Relaxed structures: Cs3CuF6

Hydrostatic pressure was applied to Cs3CuF6. The atoms and the lattice relaxed at each pressure.

Cs3CuF6 (P-1), spin-polarized, relaxed in r2SCAN+D3(BJ)-ATM:
{"group": "P-1", "cell": {"a": 6.489, "b": 6.515, "c": 6.613, "alpha": 61.36, "beta": 60.93, "gamma": 60.71}, "sites": [["Cs", "1a", 0, 0, 0], ["Cs", "2i", 0.2471, 0.2526, 0.2561], ["Cu", "1h", 0.5, 0.5, 0.5], ["F", "2i", 0.265, 0.7131, 0.3308], ["F", "2i", 0.294, 0.6518, 0.7488], ["F", "2i", 0.3318, 0.2645, 0.6719]]}

Cs3CuF6 (P-1), spin-polarized, relaxed in HISS:
{"group": "P-1", "cell": {"a": 6.498, "b": 6.51, "c": 6.666, "alpha": 61.57, "beta": 61.29, "gamma": 60.89}, "sites": [["Cs", "1a", 0, 0, 0], ["Cs", "2i", 0.2458, 0.2529, 0.2609], ["Cu", "1h", 0.5, 0.5, 0.5], ["F", "2i", 0.2598, 0.711, 0.3418], ["F", "2i", 0.2983, 0.6392, 0.7527], ["F", "2i", 0.343, 0.2594, 0.6633]]}

Cs3CuF6 (P-1), at 2 GPa, spin-polarized, relaxed in HSE06:
{"group": "P-1", "cell": {"a": 6.434, "b": 6.452, "c": 6.569, "alpha": 61.56, "beta": 61.04, "gamma": 60.83}, "sites": [["Cs", "1a", 0, 0, 0], ["Cs", "2i", 0.2472, 0.2523, 0.2558], ["Cu", "1h", 0.5, 0.5, 0.5], ["F", "2i", 0.2603, 0.7147, 0.3358], ["F", "2i", 0.2941, 0.6436, 0.7555], ["F", "2i", 0.3372, 0.2595, 0.6672]]}

Cs3CuF6 (P-1), at 2 GPa, spin-polarized, relaxed in PBEsol:
{"group": "P-1", "cell": {"a": 6.325, "b": 6.351, "c": 6.508, "alpha": 61.89, "beta": 61.34, "gamma": 60.99}, "sites": [["Cs", "1a", 0, 0, 0], ["Cs", "2i", 0.2463, 0.2534, 0.2564], ["Cu", "1h", 0.5, 0.5, 0.5], ["F", "2i", 0.2538, 0.719, 0.3347], ["F", "2i", 0.2905, 0.6446, 0.7608], ["F", "2i", 0.3352, 0.2539, 0.6675]]}

Cs3CuF6 (P-1), at 2 GPa, spin-polarized, relaxed in r2SCAN:
{"group": "P-1", "cell": {"a": 6.4, "b": 6.43, "c": 6.527, "alpha": 61.49, "beta": 60.94, "gamma": 60.76}, "sites": [["Cs", "1a", 0, 0, 0], ["Cs", "2i", 0.2477, 0.2524, 0.254], ["Cu", "1h", 0.5, 0.5, 0.5], ["F", "2i", 0.2631, 0.7157, 0.3298], ["F", "2i", 0.2924, 0.6516, 0.752], ["F", "2i", 0.3303, 0.263, 0.6719]]}

Cs3CuF6 (P-1), at 2 GPa, spin-polarized, relaxed in r2SCAN+D3(BJ)-ATM:
{"group": "P-1", "cell": {"a": 6.38, "b": 6.413, "c": 6.512, "alpha": 61.5, "beta": 60.92, "gamma": 60.71}, "sites": [["Cs", "1a", 0, 0, 0], ["Cs", "2i", 0.2477, 0.2524, 0.2536], ["Cu", "1h", 0.5, 0.5, 0.5], ["F", "2i", 0.263, 0.7172, 0.3292], ["F", "2i", 0.2922, 0.6517, 0.7525], ["F", "2i", 0.3291, 0.2636, 0.6716]]}

Cs3CuF6 (P-1), at 2 GPa, spin-polarized, relaxed in HISS:
{"group": "P-1", "cell": {"a": 6.386, "b": 6.404, "c": 6.547, "alpha": 61.69, "beta": 61.18, "gamma": 60.89}, "sites": [["Cs", "1a", 0, 0, 0], ["Cs", "2i", 0.2467, 0.2526, 0.2565], ["Cu", "1h", 0.5, 0.5, 0.5], ["F", "2i", 0.259, 0.7149, 0.3383], ["F", "2i", 0.2949, 0.6406, 0.7563], ["F", "2i", 0.3392, 0.2586, 0.6641]]}

Cs3CuF6 (P-1), at 4 GPa, spin-polarized, relaxed in HSE06:
{"group": "P-1", "cell": {"a": 6.336, "b": 6.359, "c": 6.459, "alpha": 61.81, "beta": 60.99, "gamma": 61.19}, "sites": [["Cs", "1a", 0, 0, 0], ["Cs", "2i", 0.2483, 0.2524, 0.2529], ["Cu", "1h", 0.5, 0.5, 0.5], ["F", "2i", 0.2608, 0.7092, 0.3319], ["F", "2i", 0.2855, 0.6447, 0.7581], ["F", "2i", 0.3414, 0.2526, 0.6672]]}

Cs3CuF6 (P-1), at 4 GPa, spin-polarized, relaxed in r2SCAN:
{"group": "P-1", "cell": {"a": 6.307, "b": 6.343, "c": 6.437, "alpha": 61.72, "beta": 60.95, "gamma": 60.97}, "sites": [["Cs", "1a", 0, 0, 0], ["Cs", "2i", 0.2486, 0.2523, 0.2518], ["Cu", "1h", 0.5, 0.5, 0.5], ["F", "2i", 0.2622, 0.7143, 0.3278], ["F", "2i", 0.2873, 0.6512, 0.7552], ["F", "2i", 0.3322, 0.2587, 0.671]]}

Cs3CuF6 (P-1), at 4 GPa, spin-polarized, relaxed in r2SCAN+D3(BJ)-ATM:
{"group": "P-1", "cell": {"a": 6.285, "b": 6.326, "c": 6.433, "alpha": 61.73, "beta": 60.93, "gamma": 60.88}, "sites": [["Cs", "1a", 0, 0, 0], ["Cs", "2i", 0.2484, 0.2524, 0.2516], ["Cu", "1h", 0.5, 0.5, 0.5], ["F", "2i", 0.2618, 0.7171, 0.3276], ["F", "2i", 0.2875, 0.6508, 0.7558], ["F", "2i", 0.3302, 0.2599, 0.6696]]}

Cs3CuF6 (P-1), at 4 GPa, spin-polarized, relaxed in HISS:
{"group": "P-1", "cell": {"a": 6.288, "b": 6.311, "c": 6.447, "alpha": 61.99, "beta": 61.17, "gamma": 61.22}, "sites": [["Cs", "1a", 0, 0, 0], ["Cs", "2i", 0.2477, 0.2528, 0.2533], ["Cu", "1h", 0.5, 0.5, 0.5], ["F", "2i", 0.259, 0.7111, 0.335], ["F", "2i", 0.2876, 0.6412, 0.7591], ["F", "2i", 0.3423, 0.2529, 0.6635]]}

Cs3CuF6 (P-1), at 6 GPa, spin-polarized, relaxed in HSE06:
{"group": "P-1", "cell": {"a": 6.249, "b": 6.281, "c": 6.361, "alpha": 62.13, "beta": 61.16, "gamma": 61.59}, "sites": [["Cs", "1a", 0, 0, 0], ["Cs", "2i", 0.2494, 0.2519, 0.2509], ["Cu", "1h", 0.5, 0.5, 0.5], ["F", "2i", 0.2586, 0.7047, 0.3317], ["F", "2i", 0.2826, 0.645, 0.7605], ["F", "2i", 0.3444, 0.2475, 0.6693]]}

Cs3CuF6 (P-1), at 6 GPa, spin-polarized, relaxed in PBEsol:
{"group": "P-1", "cell": {"a": 6.119, "b": 6.173, "c": 6.368, "alpha": 62.59, "beta": 61.69, "gamma": 61.2}, "sites": [["Cs", "1a", 0, 0, 0], ["Cs", "2i", 0.2477, 0.2541, 0.2509], ["Cu", "1h", 0.5, 0.5, 0.5], ["F", "2i", 0.2472, 0.7247, 0.3357], ["F", "2i", 0.2892, 0.6425, 0.7668], ["F", "2i", 0.3318, 0.2516, 0.6646]]}

Cs3CuF6 (P-1), at 6 GPa, spin-polarized, relaxed in r2SCAN:
{"group": "P-1", "cell": {"a": 6.226, "b": 6.267, "c": 6.346, "alpha": 62.06, "beta": 61.14, "gamma": 61.38}, "sites": [["Cs", "1a", 0, 0, 0], ["Cs", "2i", 0.2496, 0.2519, 0.25], ["Cu", "1h", 0.5, 0.5, 0.5], ["F", "2i", 0.2596, 0.7099, 0.3283], ["F", "2i", 0.2847, 0.6508, 0.7578], ["F", "2i", 0.3359, 0.253, 0.6725]]}

Cs3CuF6 (P-1), at 6 GPa, spin-polarized, relaxed in r2SCAN+D3(BJ)-ATM:
{"group": "P-1", "cell": {"a": 6.199, "b": 6.245, "c": 6.354, "alpha": 62.11, "beta": 61.15, "gamma": 61.22}, "sites": [["Cs", "1a", 0, 0, 0], ["Cs", "2i", 0.2493, 0.2522, 0.2498], ["Cu", "1h", 0.5, 0.5, 0.5], ["F", "2i", 0.2586, 0.7147, 0.3287], ["F", "2i", 0.2853, 0.6493, 0.7591], ["F", "2i", 0.3332, 0.2549, 0.6693]]}

Cs3CuF6 (P-1), at 6 GPa, spin-polarized, relaxed in HISS:
{"group": "P-1", "cell": {"a": 6.197, "b": 6.232, "c": 6.367, "alpha": 62.36, "beta": 61.35, "gamma": 61.55}, "sites": [["Cs", "1a", 0, 0, 0], ["Cs", "2i", 0.2486, 0.2526, 0.251], ["Cu", "1h", 0.5, 0.5, 0.5], ["F", "2i", 0.2564, 0.7094, 0.3352], ["F", "2i", 0.2853, 0.6407, 0.7619], ["F", "2i", 0.3438, 0.2491, 0.6633]]}
